Relaxed structures: NaAg2

Biaxial strain was applied to NaAg2 in the (001) plane. Positive strain is tensile. The atoms and the rest of the lattice relaxed, so that the only stress is the imposed one.

NaAg2 (Fd-3m), +0.5% biaxial strain in the (001) plane, relaxed in PBEsol (our DFT code):
{"group": "I4_1/amd", "origin": 2, "cell": {"a": 5.58, "c": 7.811}, "sites": [["Ag", "8d", 0, 0, 0.5], ["Na", "4a", 0, 0.25, 0.875]]}

NaAg2 (Fd-3m), +0.5% biaxial strain in the (001) plane, relaxed in PBE (SIESTA):
{"group": "I4_1/amd", "origin": 2, "cell": {"a": 5.728, "c": 8.018}, "sites": [["Ag", "8d", 0, 0, 0.5], ["Na", "4a", 0, 0.25, 0.875]]}

NaAg2 (Fd-3m), +1% biaxial strain in the (001) plane, relaxed in PBEsol (our DFT code):
{"group": "I4_1/amd", "origin": 2, "cell": {"a": 5.607, "c": 7.771}, "sites": [["Ag", "8d", 0, 0, 0.5], ["Na", "4a", 0, 0.25, 0.875]]}

NaAg2 (Fd-3m), +1% biaxial strain in the (001) plane, relaxed in PBE (SIESTA):
{"group": "I4_1/amd", "origin": 2, "cell": {"a": 5.756, "c": 7.978}, "sites": [["Ag", "8d", 0, 0, 0.5], ["Na", "4a", 0, 0.25, 0.875]]}

NaAg2 (Fd-3m), +1.5% biaxial strain in the (001) plane, relaxed in PBEsol (our DFT code):
{"group": "I4_1/amd", "origin": 2, "cell": {"a": 5.635, "c": 7.73}, "sites": [["Ag", "8d", 0, 0, 0.5], ["Na", "4a", 0, 0.25, 0.875]]}

NaAg2 (Fd-3m), +1.5% biaxial strain in the (001) plane, relaxed in PBE (SIESTA):
{"group": "I4_1/amd", "origin": 2, "cell": {"a": 5.785, "c": 7.938}, "sites": [["Ag", "8d", 0, 0, 0.5], ["Na", "4a", 0, 0.25, 0.875]]}

NaAg2 (Fd-3m), +1.5% biaxial strain in the (001) plane, other dimensions held, relaxed in PBEsol (our DFT code):
{"group": "I4_1/amd", "origin": 2, "cell": {"a": 5.635, "c": 7.852}, "sites": [["Ag", "8d", 0, 0, 0.5], ["Na", "4a", 0, 0.25, 0.875]]}

NaAg2 (Fd-3m), +1.5% biaxial strain in the (001) plane, other dimensions held, relaxed in PBE (SIESTA):
{"group": "I4_1/amd", "origin": 2, "cell": {"a": 5.785, "c": 8.06}, "sites": [["Ag", "8d", 0, 0, 0.5], ["Na", "4a", 0, 0.25, 0.875]]}
